Relaxed structures: RuNi2Si6

Films of RuNi2Si6 with (001) faces were cut to different thicknesses. Each has the bulk's composition, and bare surfaces. Indices refer to the conventional cell of the ordered crystal (Immm). On the cubic axes of the simpler crystal in which Ni and Ru aren't told apart, (001) is of the type {110}. The in-plane lattice was held at the bulk's, and all atoms relaxed.

The (001) surface of RuNi2Si6 (Immm), 5.8 Å film, relaxed in PBEsol:
9
Lattice="5.5274 0 0 0 3.8081 0 0 0 16.9359" pbc="T T F"
Ni 0 0 6.559
Si 1.259 1.904 6.568
Si 4.269 1.904 6.568
Si 1.28 0 8.468
Si 4.248 0 8.468
Ru 2.764 1.904 8.468
Ni 0 0 10.377
Si 1.259 1.904 10.368
Si 4.269 1.904 10.368

The (001) surface of RuNi2Si6 (Immm), 11.6 Å film, relaxed in PBEsol:
18
Lattice="5.5274 0 0 0 3.8081 0 0 0 22.7245" pbc="T T F"
Ni 0 0 6.421
Si 1.489 1.904 6.455
Si 4.039 1.904 6.455
Si 1.28 0 8.344
Si 4.248 0 8.344
Ru 2.764 1.904 8.59
Ni 0 0 10.338
Si 1.344 1.904 10.481
Si 4.184 1.904 10.481
Si 1.42 0 12.244
Si 4.108 0 12.244
Ni 2.764 1.904 12.386
Ru 0 0 14.135
Si 1.484 1.904 14.381
Si 4.043 1.904 14.381
Si 1.275 0 16.269
Si 4.252 0 16.269
Ni 2.764 1.904 16.303

The (001) surface of RuNi2Si6 (Immm), 17.4 Å film, relaxed in PBEsol:
27
Lattice="5.5274 0 0 0 3.8081 0 0 0 28.5131" pbc="T T F"
Ni 0 0 6.454
Si 1.483 1.904 6.473
Si 4.045 1.904 6.473
Si 1.275 0 8.376
Si 4.253 0 8.376
Ru 2.764 1.904 8.6
Ni 0 0 10.393
Si 1.328 1.904 10.472
Si 4.199 1.904 10.472
Si 1.411 0 12.281
Si 4.116 0 12.281
Ni 2.764 1.904 12.315
Ru 0 0 14.257
Si 1.486 1.904 14.257
Si 4.041 1.904 14.257
Si 1.411 0 16.232
Si 4.116 0 16.232
Ni 2.764 1.904 16.199
Si 1.328 1.904 18.041
Si 4.199 1.904 18.041
Ni 0 0 18.12
Ru 2.764 1.904 19.913
Si 1.275 0 20.137
Si 4.253 0 20.137
Si 1.483 1.904 22.04
Si 4.045 1.904 22.04
Ni 0 0 22.059
